Relaxed structures: Ga2NAs

Shear strain was applied to Ga2NAs between [11-20] and [1-100]. The strain is the decrease of the right angle between them, in hundredths of a radian. Indices refer to the conventional cell of the ordered crystal (P3m1). Only the atoms relaxed in the strained cells.

Ga2NAs (P3m1), +1.5% shear strain between [11-20] and [1-100], relaxed in PBE (VASP):
8
Lattice="1.8469 3.1716 0 1.7995 -3.1442 0 0 0 -12.0723" pbc="T T T"
Ga 1.822 1.067 -11.522
N 1.831 1.067 -9.553
Ga 3.641 0.027 -9.026
N 0.003 -0.001 -7.062
Ga 1.84 1.067 -6.561
As 1.818 1.066 -4.051
Ga 0.005 0 -2.99
As 0.011 0 -0.543

Ga2NAs (P3m1), +3% shear strain between [11-20] and [1-100], relaxed in PBE (VASP):
8
Lattice="1.8706 3.1852 0 1.7758 -3.1306 0 0 0 -12.0723" pbc="T T T"
Ga 1.827 1.081 -11.522
N 1.84 1.082 -9.553
Ga 3.636 0.052 -9.026
N 0.008 -0.003 -7.062
Ga 1.858 1.081 -6.56
As 1.809 1.081 -4.051
Ga 0.003 0 -2.99
As 0.021 0.001 -0.543

Ga2NAs (P3m1), +4.5% shear strain between [11-20] and [1-100], relaxed in PBE (VASP):
8
Lattice="1.8943 3.1989 0 1.7522 -3.1169 0 0 0 -12.0723" pbc="T T T"
Ga 1.832 1.093 -11.521
N 1.85 1.097 -9.553
Ga 3.631 0.075 -9.026
N 0.012 -0.007 -7.062
Ga 1.876 1.096 -6.56
As 1.798 1.097 -4.053
Ga 1.753 -3.112 -2.991
As 0.034 0.001 -0.541
